Cubic Au7Zn from first principles

The starting structure is a calculated one from the Alexandria database (agm002360574).

Method
r2SCAN: meta-GGA DFT (our DFT code), gave the structure
PBEsol: plane-wave DFT (our DFT code), relaxed for itself
PET-OMAD-S: machine-learned potential, relaxed for itself

Computing times, on virtual CPUs of a shared AMD EPYC server
Method | k-points | One run
r2SCAN (our DFT code) | 8×8×8 | 39 s on 1 CPU
PBEsol (our DFT code) | 8×8×8 | 25 s on 1 CPU
MS2 (VASP) | 8×8×8 | not given
MS0 (VASP) | 8×8×8 | not given
HSE06 (our DFT code) | 7×7×7 | 32 s on 8 CPUs
PET-OMAD-S | n/a | under 1 s on 1 CPU
One run is the wall time to compute the 8-atom cell from scratch, at fixed geometry with those k-points, plus any analysis of its bands, orbitals and charges, which differs between methods.

The resistivity is only the part that phonons cause in a perfect, ordered crystal, by the Boltzmann equation with harmonic phonons and no thermal expansion. In tests, half of 74 compounds measured 1.1 to 2 times r2SCAN's value, or 1.2 to 2.1 times PBEsol's, in part from their defects. A quarter measured more, carbides often several times as much, and a few about a third less than was computed. Spin-orbit coupling is left out, and can matter with Au: in tests with Ta, W, Re, Ir and Pt, leaving it out put the resistivity 4 to 36% low.

Structure
The crystal is cubic (Fm-3m). Its primitive cell in POSCAR format:
Au7Zn
1.0
0 4.0934 4.0934
4.0934 0 4.0934
4.0934 4.0934 0
Zn Au
1 7
Direct
0.5 0.5 0.5
0 0 0
0.5 0 0
0.5 0 0.5
0 0.5 0.5
0 0.5 0
0.5 0.5 0
0 0 0.5

Stability
At 0 K, r2SCAN finds no imaginary vibration in a supercell of 64 atoms.

Properties
Property | Method and value
Formation energy (eV/atom) | r2SCAN gives −0.058, PBEsol gives −0.065, PET-OMAD-S gives −0.065
Volume per atom (Å³) | r2SCAN gives 17.15, PBEsol gives 16.68, PET-OMAD-S gives 16.60
Resistivity from phonons at 300 K (mean over directions), in μΩ cm | r2SCAN gives 13.0, PBEsol gives 7.5
Bulk modulus (GPa) | PBEsol gives 166, PET-OMAD-S gives 157

It has no band gap in r2SCAN, and the states at the Fermi level are mainly Au s, Au d and Au p. It has none in HSE06 either.